Relaxed structures: Mg8Au3Sn2

Films of Mg8Au3Sn2 with (010) faces were cut to different thicknesses. Each has the bulk's composition, and bare surfaces. Indices refer to the conventional cell of the ordered crystal (Cmmm). The in-plane lattice was held at the bulk's, and all atoms relaxed.

The (010) surface of Mg8Au3Sn2 (Cmmm), 6.8 Å film, relaxed in r2SCAN:
13
Lattice="4.601 0 0 0 9.2057 0 0 0 19.6506" pbc="T T F"
Sn 2.301 4.603 6.431
Mg 0 4.603 8.224
Mg 0 0 8.311
Mg 2.301 2.401 8.277
Mg 2.301 6.804 8.277
Au 2.301 0 9.825
Au 0 2.309 9.825
Au 0 6.897 9.825
Mg 0 0 11.339
Mg 2.301 2.401 11.374
Mg 0 4.603 11.426
Mg 2.301 6.804 11.374
Sn 2.301 4.603 13.219

The (010) surface of Mg8Au3Sn2 (Cmmm), 6.8 Å film, relaxed in PBEsol:
13
Lattice="4.5805 0 0 0 9.1636 0 0 0 19.6506" pbc="T T F"
Sn 2.29 4.582 6.399
Mg 0 4.582 8.233
Mg 0 0 8.271
Mg 2.29 2.389 8.267
Mg 2.29 6.774 8.267
Au 2.29 0 9.825
Au 0 2.277 9.825
Au 0 6.887 9.825
Mg 0 0 11.38
Mg 2.29 2.389 11.384
Mg 0 4.582 11.417
Mg 2.29 6.774 11.384
Sn 2.29 4.582 13.252

The (010) surface of Mg8Au3Sn2 (Cmmm), 20.5 Å film, relaxed in r2SCAN:
39
Lattice="4.601 0 0 0 9.2057 0 0 0 33.318" pbc="T T F"
Sn 2.301 4.603 6.393
Mg 0 4.603 8.22
Mg 0 0 8.28
Mg 2.301 2.437 8.294
Mg 2.301 6.769 8.294
Au 2.301 0 9.676
Au 0 2.281 9.839
Au 0 6.925 9.839
Mg 0 4.603 11.353
Mg 0 0 11.508
Mg 2.301 2.278 11.453
Mg 2.301 6.927 11.453
Sn 2.301 4.603 13.108
Sn 2.301 0 13.306
Mg 0 4.603 14.947
Mg 2.301 2.322 15.018
Mg 2.301 6.884 15.018
Mg 0 0 15.105
Au 0 2.33 16.659
Au 2.301 4.603 16.659
Au 0 6.876 16.659
Mg 0 0 18.213
Mg 2.301 2.322 18.3
Mg 2.301 6.884 18.3
Mg 0 4.603 18.371
Sn 2.301 0 20.012
Sn 2.301 4.603 20.21
Mg 0 0 21.81
Mg 2.301 2.278 21.865
Mg 2.301 6.927 21.865
Mg 0 4.603 21.965
Au 0 2.281 23.479
Au 0 6.925 23.479
Au 2.301 0 23.642
Mg 0 0 25.038
Mg 2.301 2.437 25.024
Mg 2.301 6.769 25.024
Mg 0 4.603 25.098
Sn 2.301 4.603 26.925

The (010) surface of Mg8Au3Sn2 (Cmmm), 20.5 Å film, relaxed in PBEsol:
39
Lattice="4.5805 0 0 0 9.1636 0 0 0 33.318" pbc="T T F"
Sn 2.29 4.582 6.383
Mg 0 4.582 8.232
Mg 0 0 8.261
Mg 2.29 2.426 8.299
Mg 2.29 6.738 8.299
Au 2.29 0 9.718
Au 0 2.252 9.84
Au 0 6.911 9.84
Mg 0 4.582 11.35
Mg 0 0 11.518
Mg 2.29 2.279 11.456
Mg 2.29 6.885 11.456
Sn 2.29 4.582 13.124
Sn 2.29 0 13.303
Mg 0 4.582 14.943
Mg 2.29 2.301 15.026
Mg 2.29 6.863 15.026
Mg 0 0 15.116
Au 0 2.339 16.659
Au 2.29 4.582 16.659
Au 0 6.824 16.659
Mg 0 0 18.202
Mg 2.29 2.301 18.292
Mg 2.29 6.863 18.292
Mg 0 4.582 18.375
Sn 2.29 0 20.015
Sn 2.29 4.582 20.194
Mg 0 0 21.8
Mg 2.29 2.279 21.862
Mg 2.29 6.885 21.862
Mg 0 4.582 21.968
Au 0 2.252 23.478
Au 0 6.911 23.478
Au 2.29 0 23.6
Mg 2.29 2.426 25.019
Mg 2.29 6.738 25.019
Mg 0 0 25.057
Mg 0 4.582 25.086
Sn 2.29 4.582 26.935
